Crystal record: RbLi2TeF (P4/mmm)

RbLi2TeF was built from RbK2TeF (P4/mmm) by replacing K by Li.

How was it computed?
VASP relaxed the cell in HSE06, with PBE PAW potentials (Li_sv, F, Rb_sv, Te_GW), a 520 eV cutoff, Gaussian smearing of 0.02 eV, 25% exact exchange screened at 0.2 1/Å, and energies, forces and stresses corrected to twice the k-points along each axis by r2SCAN's change. A copy was also relaxed with r2SCAN (VASP) and the machine-learned potential SevenNet-0.

Computing times, on virtual CPUs of a shared Intel Xeon server
Method | k-points | One run
HSE06 (VASP) | 3×3×3 | not given
r2SCAN (VASP) | 6×6×6 | not given
SCAN (GPAW) | 6×6×6 | 98 s on 2 CPUs
DD-r2SCANH (VASP) | 3×3×3 | not given
SevenNet-0 | n/a | under 1 s on 1 CPU
One run is the wall time to compute the 5-atom cell from scratch, at fixed geometry with those k-points, plus any analysis of its bands, orbitals and charges, which differs between methods. One run of DD-r2SCANH (VASP) leaves out the run for its permittivity. Semilocal runs correct the energies, forces and stresses of HSE06 (VASP) for a coarse k-mesh, and a single run's time leaves them out.

A machine-learned potential finds that this structure, once disturbed, distorts and gains at least 289 meV per atom. Spin-orbit coupling is left out of the properties listed below, though the crystal holds Te. The HSE06 k-mesh is coarse, which can put its gap about 0.05 eV off.

What does the calculation predict?
Band gap (eV): HSE06 gives 2.22, r2SCAN gives 2.11
Formation energy (eV/atom): HSE06 gives −1.522, r2SCAN gives −1.616, SevenNet-0 gives −1.442
Volume per atom (Å³): HSE06 gives 23.56, r2SCAN gives 23.58, SevenNet-0 gives 23.85
Harmonic-mean electron mass (m_e): r2SCAN gives 0.347
Harmonic-mean hole mass (m_e): r2SCAN gives 0.55

In HSE06 the gap is indirect. The hybrid DD-r2SCANH in the program VASP disagrees on the band gap, giving 3.13 eV. All-electron WC in the program FLEUR disagrees on the band gap, giving 1.39 eV.

What is known of its stability?
At 0 K, PBEsol in the program VASP finds it unstable, with imaginary vibration at the zone centre (down to 253i cm⁻¹).

Where are the atoms?
The crystal is tetragonal (P4/mmm). Its primitive cell in POSCAR format:
RbLi2TeF
1.0
4.8033 0 0
0 4.8033 0
0 0 5.1049
F Li Rb Te
1 2 1 1
Direct
0 0 0.5
0 0.5 0.5
0.5 0 0.5
0 0 0
0.5 0.5 0